Relaxed structures: SnGeSe2

Sheets with different numbers of (001) layers were taken from layered SnGeSe2, stacked as in the bulk. Indices refer to the conventional cell of the ordered crystal (P21/m). Each sheet stands free in vacuum, and its atoms and in-plane lattice relaxed.

SnGeSe2 (P21/m), relaxed in r2SCAN+rVV10:
{"group": "P2_1/m", "cell": {"a": 9.083, "b": 3.967, "c": 11.34, "beta": 90.58}, "sites": [["Ge", "2e", 0.0587, 0.25, 0.8704], ["Ge", "2e", 0.1904, 0.25, 0.3636], ["Se", "2e", 0.0062, 0.75, 0.3498], ["Se", "2e", 0.2349, 0.25, 0.1438], ["Se", "2e", 0.2413, 0.75, 0.8488], ["Se", "2e", 0.4923, 0.75, 0.3555], ["Sn", "2e", 0.3036, 0.75, 0.6083], ["Sn", "2e", 0.4401, 0.75, 0.1172]]}

SnGeSe2 (P21/m), relaxed in rVV10:
{"group": "P2_1/m", "cell": {"a": 9.004, "b": 4.108, "c": 11.694, "beta": 91.0}, "sites": [["Ge", "2e", 0.0628, 0.25, 0.8647], ["Ge", "2e", 0.1895, 0.25, 0.3599], ["Se", "2e", 0.0018, 0.25, 0.645], ["Se", "2e", 0.2234, 0.25, 0.1398], ["Se", "2e", 0.2525, 0.75, 0.8513], ["Se", "2e", 0.4821, 0.75, 0.3572], ["Sn", "2e", 0.306, 0.75, 0.6126], ["Sn", "2e", 0.4363, 0.75, 0.1193]]}

A sheet of SnGeSe2 (P21/m), 1 layer, relaxed in r2SCAN+rVV10:
8
Lattice="3.9882 0 0 0 9.0091 0 0 0 16.1362" pbc="T T F"
Sn 0.997 3.91 6.577
Se 2.991 1.995 6.731
Ge 0.997 8.395 6.776
Se 2.991 6.706 6.921
Ge 2.991 1.653 9.215
Se 0.997 8.951 9.216
Se 0.997 4.257 9.261
Sn 2.991 6.138 9.564

A sheet of SnGeSe2 (P21/m), 1 layer, relaxed in rVV10:
8
Lattice="4.154 0 0 0 8.8073 0 0 0 16.1362" pbc="T T F"
Se 3.115 1.898 6.634
Sn 1.038 3.879 6.61
Se 3.115 6.502 6.791
Ge 1.038 8.259 6.809
Ge 3.115 1.658 9.194
Se 1.038 8.702 9.335
Se 1.038 4.105 9.369
Sn 3.115 6.062 9.52

A sheet of SnGeSe2 (P21/m), 2 layers, relaxed in r2SCAN+rVV10:
16
Lattice="3.9609 0 0 0 9.0964 0 0 0 21.9016" pbc="T T F"
Sn 0.99 4 6.638
Ge 0.99 8.511 6.826
Se 2.971 2.102 6.894
Se 2.971 6.838 7.025
Se 0.99 4.394 9.315
Se 0.99 9.087 9.286
Ge 2.971 1.678 9.384
Sn 2.971 6.258 9.725
Sn 0.99 2.629 12.176
Ge 0.99 7.21 12.518
Se 2.971 4.494 12.587
Se 2.971 8.897 12.616
Se 0.99 2.05 14.876
Se 0.99 6.786 15.007
Ge 2.971 0.377 15.075
Sn 2.971 4.888 15.264

A sheet of SnGeSe2 (P21/m), 2 layers, relaxed in rVV10:
16
Lattice="4.1298 0 0 0 8.9045 0 0 0 21.9016" pbc="T T F"
Sn 1.032 3.944 6.553
Se 3.097 1.982 6.707
Se 3.097 6.617 6.824
Ge 1.032 8.349 6.761
Ge 3.097 1.667 9.269
Se 1.032 4.221 9.303
Se 1.032 8.834 9.296
Sn 3.097 6.147 9.603
Sn 1.032 2.553 12.299
Se 3.097 4.48 12.599
Ge 1.032 7.034 12.632
Se 3.097 8.771 12.605
Ge 3.097 0.352 15.14
Se 1.032 2.083 15.078
Se 1.032 6.718 15.194
Sn 3.097 4.757 15.349
